Relaxed structures: RbHS

The crystal structure of RbHS at 3 GPa was changed from Cmcm to Ama2, Cmc21 or R3m. The composition was held, and the atoms and the lattice relaxed at 3 GPa within each structure's symmetry.

RbHS (Cmcm), at 3 GPa, started as Cmcm, relaxed in BEEF-vdW (VASP):
{"group": "Cmcm", "cell": {"a": 4.973, "b": 6.472, "c": 8.545}, "sites": [["H", "4c", 0, 0.3984, 0.75], ["Rb", "4a", 0, 0, 0], ["S", "4c", 0, 0.3943, 0.25]]}

RbHS (Cmcm), at 3 GPa, started as Cmcm, relaxed in r2SCAN+D3(BJ) (our DFT code):
{"group": "Cmcm", "cell": {"a": 4.985, "b": 5.945, "c": 8.445}, "sites": [["H", "4c", 0, 0.3518, 0.75], ["Rb", "4a", 0, 0, 0], ["S", "4c", 0, 0.4226, 0.25]]}

RbHS (Cmcm), at 3 GPa, started as Cmcm, relaxed in LDA (CP2K):
{"group": "Cmcm", "cell": {"a": 4.803, "b": 5.858, "c": 8.385}, "sites": [["H", "4c", 0, 0.148, 0.75], ["Rb", "4b", 0, 0.5, 0], ["S", "4c", 0, 0.0839, 0.25]]}

RbHS (Cmc21), at 3 GPa, relaxed in r2SCAN (our DFT code):
{"group": "Cmc2_1", "cell": {"a": 4.428, "b": 12.039, "c": 4.931}, "sites": [["H", "4a", 0, 0.4728, 0.6725], ["Rb", "4a", 0, 0.1205, 0.4997], ["S", "4a", 0, 0.3849, 0.4991]]}

RbHS (Cmc21), at 3 GPa, relaxed in PBEsol (our DFT code):
{"group": "Cmc2_1", "cell": {"a": 4.393, "b": 11.833, "c": 4.835}, "sites": [["H", "4a", 0, 0.4782, 0.683], ["Rb", "4a", 0, 0.1227, 0.4946], ["S", "4a", 0, 0.3891, 0.4937]]}

RbHS (Cmc21), at 3 GPa, relaxed in BEEF-vdW (VASP):
{"group": "Cmc2_1", "cell": {"a": 4.503, "b": 12.414, "c": 4.957}, "sites": [["H", "4a", 0, 0.4697, 0.6649], ["Rb", "4a", 0, 0.1232, 0.5041], ["S", "4a", 0, 0.3824, 0.5023]]}

RbHS (Cmc21), at 3 GPa, relaxed in LDA (CP2K):
{"group": "Cmc2_1", "cell": {"a": 4.377, "b": 11.66, "c": 4.728}, "sites": [["H", "4a", 0, 0.4815, 0.6884], ["Rb", "4a", 0, 0.124, 0.492], ["S", "4a", 0, 0.3911, 0.4909]]}

RbHS (R3m), at 3 GPa, relaxed in r2SCAN (our DFT code):
{"group": "R3m", "cell": {"a": 5.169, "c": 8.618}, "sites": [["H", "3a", 0, 0, 0.3575], ["Rb", "3a", 0, 0, 0.0062], ["S", "3a", 0, 0, 0.5131]]}

RbHS (R3m), at 3 GPa, relaxed in PBEsol (our DFT code):
{"group": "R3m", "cell": {"a": 5.078, "c": 8.622}, "sites": [["H", "3a", 0, 0, 0.3562], ["Rb", "3a", 0, 0, 0.007], ["S", "3a", 0, 0, 0.5136]]}

RbHS (R3m), at 3 GPa, relaxed in BEEF-vdW (VASP):
{"group": "R3m", "cell": {"a": 5.21, "c": 8.943}, "sites": [["H", "3a", 0, 0, 0.361], ["Rb", "3a", 0, 0, 0.005], ["S", "3a", 0, 0, 0.5108]]}

RbHS (R3m), at 3 GPa, relaxed in r2SCAN+D3(BJ) (our DFT code):
{"group": "R3m", "cell": {"a": 5.201, "c": 8.214}, "sites": [["H", "3a", 0, 0, 0.3549], ["Rb", "3a", 0, 0, 0.0041], ["S", "3a", 0, 0, 0.5179]]}

RbHS (R3m), at 3 GPa, relaxed in LDA (CP2K):
{"group": "R3m", "cell": {"a": 5.069, "c": 8.196}, "sites": [["H", "3a", 0, 0, 0.3525], ["Rb", "3a", 0, 0, 0.0066], ["S", "3a", 0, 0, 0.5177]]}
